Crystal record: In2GaAlP3Bi (Cm)

This crystal was derived from In3AlP3Sb (R3m; itself made from InP by substitution) by replacing 33.3% of the In by Ga in an ordered pattern, then replacing Sb by Bi.

Structure relaxed by r2SCAN in our DFT code. Relaxed separately: the hybrid HSE06 (our DFT code) and PBEsol (our DFT code).

Computing times, on virtual CPUs of a shared Intel Xeon server
Method | k-points | One run
r2SCAN (our DFT code) | 5×5×5 | 3.5 min on 2 CPUs
r2SCAN (VASP) | 5×5×5 | not given
PBEsol (our DFT code) | 5×5×5 | 3.2 min on 1 CPU
OFR2 (VASP) | 5×5×5 | not given
SCAN (GPAW) | 5×5×5 | not given
HSE06 (our DFT code) | 3×3×3 | 5.2 min on 1 CPU
PBE0 (VASP) | 3×3×3 | not given
One run is the wall time to compute the 8-atom cell from scratch, at fixed geometry with those k-points, plus any analysis of its bands, orbitals and charges, which differs between methods. Semilocal runs correct the energies, forces and stresses of HSE06 (our DFT code) and PBE0 (VASP) for a coarse k-mesh, and a single run's time leaves them out.

Spin-orbit coupling is left out of the properties listed below, though the crystal holds Bi. The formation energy's elemental references include orthorhombic P. The HSE06 k-mesh is coarse, which can put its gap about 0.05 eV off.

Property | Method and value
Band gap (eV) | r2SCAN gives 0.20, HSE06 gives 0.49, PBEsol gives 0.00
Formation energy (eV/atom) | r2SCAN gives −0.288, HSE06 gives −0.272, PBEsol gives −0.153
Volume per atom (Å³) | r2SCAN gives 25.59, HSE06 gives 25.55, PBEsol gives 25.31
Bulk modulus (GPa) | PBEsol gives 62
Harmonic-mean electron mass (m_e) | HSE06 gives 0.099
Harmonic-mean hole mass (m_e) | HSE06 gives 0.14

The r2SCAN gap is so narrow that the bands may be crossed or inverted. PBE0 typically makes a semiconductor's gap 0.5 eV too wide. The hybrid PBE0 in the program VASP disagrees on the band gap, giving 1.08 eV. The tight-binding model GFN1-xTB has no result, as it failed a test of convergence.

At 0 K, r2SCAN finds no imaginary vibration at the zone centre.

Monoclinic, Cm (No. 8), with a = 8.368 Å, b = 8.263 Å, c = 5.921 Å, β = 90.1°
Al 2a (0.481, 0, 0.517)
P 2a (0.250, 0, 0.271), 4b (0.001, 0.250, 0.730)
Ga 2a (0.017, 0, 0.511)
In 4b (0.251, 0.238, 0.983)
Bi 2a (0.748, 0, 0.275)